Relaxed structures: InAlP2

In InAlP2, one P atom in 18 (next to 1 Al and 3 In) was replaced by C, Si or S. All runs used one cell of 36 atoms, in which the atoms and the lattice relaxed.

C substituting for P (next to 1 Al and 3 In) in InAlP2 (P3m1), 1 in 18, relaxed in PBEsol (VASP):
{"group": "R3m", "cell": {"a": 11.871, "c": 19.652}, "sites": [["Al", "3a", 0, 0, 0.2208], ["Al", "3a", 0, 0, 0.5547], ["Al", "3a", 0, 0, 0.9059], ["Al", "18c", 0.0019, 0.3345, 0.8879], ["C", "3a", 0, 0, 0.0067], ["In", "9b", 0.1957, 0.0979, 0.0502], ["In", "9b", 0.221, 0.1105, 0.727], ["In", "9b", 0.2215, 0.443, 0.0567], ["P", "3a", 0, 0, 0.3408], ["P", "3a", 0, 0, 0.6747], ["P", "9b", 0.2183, 0.1091, 0.8558], ["P", "9b", 0.2204, 0.1102, 0.1813], ["P", "9b", 0.2222, 0.4443, 0.1854], ["P", "18c", 0.0033, 0.334, 0.675]]}

Si substituting for P (next to 1 Al and 3 In) in InAlP2 (P3m1), 1 in 18, spin-polarized, relaxed in PBEsol (VASP):
{"group": "R3m", "cell": {"a": 11.98, "c": 19.886}, "sites": [["Al", "3a", 0, 0, 0.2227], ["Al", "3a", 0, 0, 0.5547], ["Al", "3a", 0, 0, 0.8846], ["Al", "18c", 0.0012, 0.3338, 0.5555], ["In", "9b", 0.22, 0.11, 0.0596], ["In", "9b", 0.2217, 0.4434, 0.0567], ["In", "9b", 0.2218, 0.4437, 0.3892], ["P", "3a", 0, 0, 0.3421], ["P", "3a", 0, 0, 0.6741], ["P", "9b", 0.2217, 0.4433, 0.8541], ["P", "9b", 0.2217, 0.4433, 0.5167], ["P", "9b", 0.222, 0.4439, 0.1853], ["P", "18c", 0.0018, 0.3341, 0.6748], ["Si", "3a", 0, 0, 0.0055]]}

S substituting for P (next to 1 Al and 3 In) in InAlP2 (P3m1), 1 in 18, relaxed in PBEsol (VASP):
{"group": "R3m", "cell": {"a": 11.983, "c": 19.84}, "sites": [["Al", "3a", 0, 0, 0.2223], ["Al", "3a", 0, 0, 0.556], ["Al", "3a", 0, 0, 0.8866], ["Al", "18c", 0.0001, 0.3337, 0.8885], ["In", "9b", 0.2188, 0.4377, 0.7238], ["In", "9b", 0.2209, 0.1105, 0.3911], ["In", "9b", 0.2222, 0.4444, 0.3903], ["P", "3a", 0, 0, 0.3411], ["P", "3a", 0, 0, 0.6749], ["P", "9b", 0.2215, 0.1107, 0.1854], ["P", "9b", 0.2219, 0.1109, 0.5194], ["P", "9b", 0.2222, 0.1111, 0.8528], ["P", "18c", 0.002, 0.3345, 0.0074], ["S", "3a", 0, 0, 0.0053]]}
